Relaxed structures: Pb3MgSe2Te2

Biaxial strain was applied to Pb3MgSe2Te2 in the (10-10) plane. Positive strain is tensile. Indices refer to the conventional cell of the ordered crystal (R3m). The atoms and the rest of the lattice relaxed, so that the only stress is the imposed one.

Pb3MgSe2Te2 (R3m), relaxed in LDA (VASP):
{"group": "R3m", "cell": {"a": 4.294, "c": 42.358}, "sites": [["Mg", "3a", 0, 0, 0.3783], ["Pb", "3a", 0, 0, 0.119], ["Pb", "3a", 0, 0, 0.6262], ["Pb", "3a", 0, 0, 0.8784], ["Se", "3a", 0, 0, 0.2516], ["Se", "3a", 0, 0, 0.7425], ["Te", "3a", 0, 0, 0.0061], ["Te", "3a", 0, 0, 0.4979]]}

Pb3MgSe2Te2 (R3m), -1% biaxial strain in the (10-10) plane, relaxed in r2SCAN (our DFT code):
{"group": "Cm", "cell": {"a": 7.639, "b": 4.326, "c": 14.571, "beta": 100.31}, "sites": [["Mg", "2a", 0.1224, 0.5, 0.8649], ["Pb", "2a", 0.122, 0, 0.3646], ["Pb", "2a", 0.3741, 0, 0.1205], ["Pb", "2a", 0.3789, 0.5, 0.6417], ["Se", "2a", 0.2498, 0.5, 0.2461], ["Se", "2a", 0.2544, 0, 0.773], ["Te", "2a", 0.0012, 0.5, 0.5068], ["Te", "2a", 0.4972, 0.5, 0.9825]]}

Pb3MgSe2Te2 (R3m), -1% biaxial strain in the (10-10) plane, relaxed in LDA (VASP):
{"group": "Cm", "cell": {"a": 7.514, "b": 4.251, "c": 14.217, "beta": 100.52}, "sites": [["Mg", "2a", 0.1225, 0.5, 0.8653], ["Pb", "2a", 0.1218, 0, 0.3649], ["Pb", "2a", 0.3748, 0, 0.1217], ["Pb", "2a", 0.3795, 0.5, 0.6432], ["Se", "2a", 0.249, 0.5, 0.2449], ["Se", "2a", 0.2552, 0, 0.7723], ["Te", "2a", 0.0012, 0.5, 0.5062], ["Te", "2a", 0.496, 0.5, 0.9814]]}

Pb3MgSe2Te2 (R3m), +1% biaxial strain in the (10-10) plane, relaxed in r2SCAN (our DFT code):
{"group": "Cm", "cell": {"a": 7.503, "b": 4.413, "c": 14.829, "beta": 99.5}, "sites": [["Mg", "2a", 0.1217, 0.5, 0.8623], ["Pb", "2a", 0.1204, 0, 0.3631], ["Pb", "2a", 0.3724, 0, 0.1189], ["Pb", "2a", 0.3819, 0.5, 0.6397], ["Se", "2a", 0.2476, 0.5, 0.2481], ["Se", "2a", 0.2612, 0, 0.7752], ["Te", "2a", 0.0034, 0.5, 0.5082], ["Te", "2a", 0.4915, 0.5, 0.9846]]}

Pb3MgSe2Te2 (R3m), +1% biaxial strain in the (10-10) plane, relaxed in PBEsol (our DFT code):
{"group": "Cm", "cell": {"a": 7.425, "b": 4.371, "c": 14.582, "beta": 99.42}, "sites": [["Mg", "2a", 0.1213, 0.5, 0.8646], ["Pb", "2a", 0.1213, 0, 0.3647], ["Pb", "2a", 0.373, 0, 0.121], ["Pb", "2a", 0.3821, 0.5, 0.6416], ["Se", "2a", 0.2478, 0.5, 0.246], ["Se", "2a", 0.2595, 0, 0.7725], ["Te", "2a", 0.0029, 0.5, 0.5066], ["Te", "2a", 0.4921, 0.5, 0.9829]]}

Pb3MgSe2Te2 (R3m), +1% biaxial strain in the (10-10) plane, relaxed in LDA (VASP):
{"group": "Cm", "cell": {"a": 7.365, "b": 4.337, "c": 14.455, "beta": 99.41}, "sites": [["Mg", "2a", 0.1212, 0.5, 0.8649], ["Pb", "2a", 0.1213, 0, 0.3648], ["Pb", "2a", 0.3729, 0, 0.1214], ["Pb", "2a", 0.3824, 0.5, 0.6424], ["Se", "2a", 0.2478, 0.5, 0.2455], ["Se", "2a", 0.2595, 0, 0.7724], ["Te", "2a", 0.0029, 0.5, 0.5064], ["Te", "2a", 0.492, 0.5, 0.9822]]}

Pb3MgSe2Te2 (R3m), +1% biaxial strain in the (10-10) plane, relaxed in HSE06 (our DFT code):
{"group": "Cm", "cell": {"a": 7.492, "b": 4.407, "c": 14.775, "beta": 99.52}, "sites": [["Mg", "2a", 0.1217, 0.5, 0.8626], ["Pb", "2a", 0.1205, 0, 0.3635], ["Pb", "2a", 0.3725, 0, 0.1188], ["Pb", "2a", 0.3819, 0.5, 0.6401], ["Se", "2a", 0.2476, 0.5, 0.2478], ["Se", "2a", 0.261, 0, 0.7748], ["Te", "2a", 0.0034, 0.5, 0.5082], ["Te", "2a", 0.4913, 0.5, 0.9842]]}

Pb3MgSe2Te2 (R3m), +2% biaxial strain in the (10-10) plane, relaxed in r2SCAN (our DFT code):
{"group": "Cm", "cell": {"a": 7.447, "b": 4.457, "c": 14.965, "beta": 99.28}, "sites": [["Mg", "2a", 0.1246, 0.5, 0.8594], ["Pb", "2a", 0.1188, 0, 0.3616], ["Pb", "2a", 0.3711, 0, 0.1174], ["Pb", "2a", 0.384, 0.5, 0.6378], ["Se", "2a", 0.2452, 0.5, 0.2501], ["Se", "2a", 0.2649, 0, 0.7773], ["Te", "2a", 0.0042, 0.5, 0.5096], ["Te", "2a", 0.4873, 0.5, 0.9869]]}

Pb3MgSe2Te2 (R3m), +2% biaxial strain in the (10-10) plane, relaxed in PBEsol (our DFT code):
{"group": "Cm", "cell": {"a": 7.356, "b": 4.414, "c": 14.704, "beta": 98.91}, "sites": [["Mg", "2a", 0.1212, 0.5, 0.864], ["Pb", "2a", 0.1208, 0, 0.3644], ["Pb", "2a", 0.3721, 0, 0.1206], ["Pb", "2a", 0.3835, 0.5, 0.641], ["Se", "2a", 0.247, 0.5, 0.2466], ["Se", "2a", 0.2615, 0, 0.7729], ["Te", "2a", 0.0037, 0.5, 0.5069], ["Te", "2a", 0.4901, 0.5, 0.9836]]}

Pb3MgSe2Te2 (R3m), +2% biaxial strain in the (10-10) plane, relaxed in LDA (VASP):
{"group": "Cm", "cell": {"a": 7.293, "b": 4.38, "c": 14.575, "beta": 98.86}, "sites": [["Mg", "2a", 0.1211, 0.5, 0.8645], ["Pb", "2a", 0.121, 0, 0.3647], ["Pb", "2a", 0.3721, 0, 0.1212], ["Pb", "2a", 0.3839, 0.5, 0.642], ["Se", "2a", 0.2469, 0.5, 0.2459], ["Se", "2a", 0.2614, 0, 0.7725], ["Te", "2a", 0.0037, 0.5, 0.5065], ["Te", "2a", 0.4899, 0.5, 0.9827]]}

Pb3MgSe2Te2 (R3m), +2% biaxial strain in the (10-10) plane, relaxed in HSE06 (our DFT code):
{"group": "Cm", "cell": {"a": 7.436, "b": 4.45, "c": 14.913, "beta": 99.32}, "sites": [["Mg", "2a", 0.1246, 0.5, 0.8596], ["Pb", "2a", 0.1188, 0, 0.3619], ["Pb", "2a", 0.3714, 0, 0.1173], ["Pb", "2a", 0.3839, 0.5, 0.6382], ["Se", "2a", 0.2451, 0.5, 0.2499], ["Se", "2a", 0.265, 0, 0.777], ["Te", "2a", 0.0042, 0.5, 0.5097], ["Te", "2a", 0.4871, 0.5, 0.9865]]}

Pb3MgSe2Te2 (R3m), +2% biaxial strain in the (10-10) plane, other dimensions held, relaxed in r2SCAN (our DFT code):
{"group": "Cm", "cell": {"a": 7.568, "b": 4.457, "c": 14.984, "beta": 99.69}, "sites": [["Mg", "2a", 0.1245, 0.5, 0.858], ["Pb", "2a", 0.1188, 0, 0.3607], ["Pb", "2a", 0.3717, 0, 0.1168], ["Pb", "2a", 0.3822, 0.5, 0.6367], ["Se", "2a", 0.2461, 0.5, 0.2511], ["Se", "2a", 0.2639, 0, 0.7784], ["Te", "2a", 0.0037, 0.5, 0.5103], ["Te", "2a", 0.4892, 0.5, 0.9881]]}

Pb3MgSe2Te2 (R3m), +2% biaxial strain in the (10-10) plane, other dimensions held, relaxed in PBEsol (our DFT code):
{"group": "Cm", "cell": {"a": 7.496, "b": 4.414, "c": 14.741, "beta": 99.76}, "sites": [["Mg", "2a", 0.1215, 0.5, 0.8635], ["Pb", "2a", 0.1211, 0, 0.364], ["Pb", "2a", 0.3731, 0, 0.1205], ["Pb", "2a", 0.3826, 0.5, 0.6404], ["Se", "2a", 0.2471, 0.5, 0.2471], ["Se", "2a", 0.2608, 0, 0.7732], ["Te", "2a", 0.0031, 0.5, 0.5071], ["Te", "2a", 0.4907, 0.5, 0.9842]]}

Pb3MgSe2Te2 (R3m), +2% biaxial strain in the (10-10) plane, other dimensions held, relaxed in LDA (VASP):
{"group": "Cm", "cell": {"a": 7.438, "b": 4.38, "c": 14.614, "beta": 99.77}, "sites": [["Mg", "2a", 0.1214, 0.5, 0.8642], ["Pb", "2a", 0.1212, 0, 0.3644], ["Pb", "2a", 0.3729, 0, 0.1212], ["Pb", "2a", 0.3829, 0.5, 0.6415], ["Se", "2a", 0.2471, 0.5, 0.2462], ["Se", "2a", 0.2608, 0, 0.7726], ["Te", "2a", 0.0032, 0.5, 0.5066], ["Te", "2a", 0.4905, 0.5, 0.9833]]}

Pb3MgSe2Te2 (R3m), +2% biaxial strain in the (10-10) plane, other dimensions held, relaxed in HSE06 (our DFT code):
{"group": "Cm", "cell": {"a": 7.557, "b": 4.45, "c": 14.93, "beta": 99.71}, "sites": [["Mg", "2a", 0.1243, 0.5, 0.8584], ["Pb", "2a", 0.1189, 0, 0.361], ["Pb", "2a", 0.3719, 0, 0.1167], ["Pb", "2a", 0.3822, 0.5, 0.6372], ["Se", "2a", 0.2461, 0.5, 0.2508], ["Se", "2a", 0.2638, 0, 0.778], ["Te", "2a", 0.0037, 0.5, 0.5103], ["Te", "2a", 0.4891, 0.5, 0.9876]]}
